Crystal record: SnPbC2Si8 (P1)

This crystal was derived from SnGeSi4 (Cm; itself made from Si by substitution) by replacing 50% of the Sn by Pb in an ordered pattern, then replacing Ge by C.

r2SCAN: meta-GGA DFT (our DFT code), gave the structure
PBEsol: plane-wave DFT (our DFT code), relaxed for itself
SevenNet-l3i5: machine-learned potential, relaxed for itself
AM05: plane-wave DFT (VASP), at the r2SCAN geometry

Computing times, on virtual CPUs of a shared AMD EPYC server
Method | k-points | One run
r2SCAN (our DFT code) | 5×5×5 | 2.2 min on 1 CPU
PBEsol (our DFT code) | 5×5×5 | 70 s on 1 CPU
AM05 (VASP) | 5×5×5 | not given
TM (VASP) | 5×5×5 | not given
HSE06 (our DFT code) | 5×5×5 | 2.2 min on 4 CPUs
HISS (our DFT code) | 5×5×5 | 2.1 min on 4 CPUs
SevenNet-l3i5 | n/a | under 1 s on 1 CPU
One run is the wall time to compute the 12-atom cell from scratch, at fixed geometry with those k-points, plus any analysis of its bands, orbitals and charges, which differs between methods.

The formation energy's elemental references include diamond-cubic C. The density of states is a broadened average over interpolated bands, and can be 20% or more from the value at the Fermi level itself.

The crystal is triclinic (P1). Its primitive cell in extended XYZ format, in Å:
12
Lattice="1.3429 -6.5228 -0.1108 -1.2236 -3.6009 -5.351 6.5392 -0.2559 0.2988" pbc="T T T"
Si 1.384 -5.267 -1.846
Si 3.355 -3.913 -4.183
Si 5.745 -5.796 -0.969
Si 1.095 -4.199 -3.847
Si 4.228 -3.948 -1.1
Si 1.053 -8.837 -4.094
Si 3.645 -6.241 -4.565
Si 2.223 -7.192 -2.886
C 2.45 -4.48 -0.536
C 4.469 -3.055 -2.876
Pb 1.173 -2.315 -0.371
Sn 4.868 -7.572 -2.619

Property | Method and value
Formation energy (eV/atom) | r2SCAN gives 0.326, PBEsol gives 0.306, SevenNet-l3i5 gives 0.285
Volume per atom (Å³) | r2SCAN gives 18.33, PBEsol gives 18.09, SevenNet-l3i5 gives 18.69
Bulk modulus (GPa) | SevenNet-l3i5 gives 80
Density of states within 0.4 eV of E_F (states/eV per atom) | r2SCAN gives 0.12, PBEsol gives 0.18, AM05 gives 0.16

It has no band gap in r2SCAN.

At 0 K, r2SCAN finds no imaginary vibration at the zone centre. In r2SCAN it is unstable against its elements.